Trigonal Cs2TaI6 from first principles

Cs2TaI6 was derived from Cs2TaBr6 (P-3m1) by replacing Br by I.

Structure relaxed by r2SCAN in the program VASP. Also run on that structure: PBEsol+SOC (GPAW). Relaxed separately: PBEsol (VASP) and the machine-learned potential MACE-MPA-0.

Computing times, on virtual CPUs of a shared Intel Xeon server
Method | k-points | One run
r2SCAN (VASP) | 5×5×5 | not given
r2SCAN (GPAW) | 5×5×5 | 9.3 min on 6 CPUs
PBEsol (VASP) | 5×5×5 | not given
PBEsol+SOC (GPAW) | 5×5×5 | 3.1 min on 2 CPUs
rSCAN (GPAW) | 5×5×5 | 6.4 min on 2 CPUs
MS-PBEl (VASP) | 5×5×5 | not given
MACE-MPA-0 | n/a | under 1 s on 1 CPU
One run is the wall time to compute the 9-atom cell from scratch, at fixed geometry with those k-points, plus any analysis of its bands, orbitals and charges, which differs between methods.

The formation energy's elemental references include the I2 molecule. The density of states is a broadened average over interpolated bands, and can be 20% or more from the value at the Fermi level itself.

{"space_group": "P-3m1 (No. 164)", "abc_angstrom": [8.15, 8.15, 6.877], "angles": [90, 90, 120], "sites": [["I", "6i", 0.1619, 0.3238, 0.2337], ["Cs", "2d", 0.6667, 0.3333, 0.24], ["Ta", "1a", 0, 0, 0]]}

Formation energy (eV/atom): r2SCAN gives −1.238, PBEsol gives −1.125, MACE-MPA-0 gives −1.114
Volume per atom (Å³): r2SCAN gives 43.96, PBEsol gives 40.62, MACE-MPA-0 gives 46.94
Density of states at E_F (states/eV per atom): r2SCAN gives 1.03, PBEsol gives 0.87, PBEsol+SOC gives 0.88

It has no band gap in r2SCAN, and the states at the Fermi level are mainly Ta d. MS-PBEl in the program VASP disagrees on the volume per atom, giving 53.78 Å³. Local-orbital LDA in the program SIESTA disagrees on the volume per atom, giving 37.30 Å³. The hybrid HSE06 in the program VASP has no result, as it failed a test of convergence.

At 0 K, MACE-MPA-0 finds almost no stiffness against one strain.